Relaxed structures: Sr2SSe

The crystal structure of Sr2SSe was changed from P4/mmm to R3m or R-3m. The composition was held, and the atoms and the lattice relaxed within each structure's symmetry.

Sr2SSe (R3m), relaxed in LDA (SIESTA):
{"group": "R3m", "cell": {"a": 4.189, "c": 21.914}, "sites": [["S", "3a", 0, 0, 0.4116], ["Se", "3a", 0, 0, 0.5807], ["Sr", "3a", 0, 0, 0], ["Sr", "3a", 0, 0, 0.8255]]}

Sr2SSe (R-3m), relaxed in AM05 (ABINIT):
{"group": "R-3m", "cell": {"a": 4.318, "c": 21.178}, "sites": [["S", "3b", 0, 0, 0.5], ["Se", "3a", 0, 0, 0], ["Sr", "6c", 0, 0, 0.2472]]}
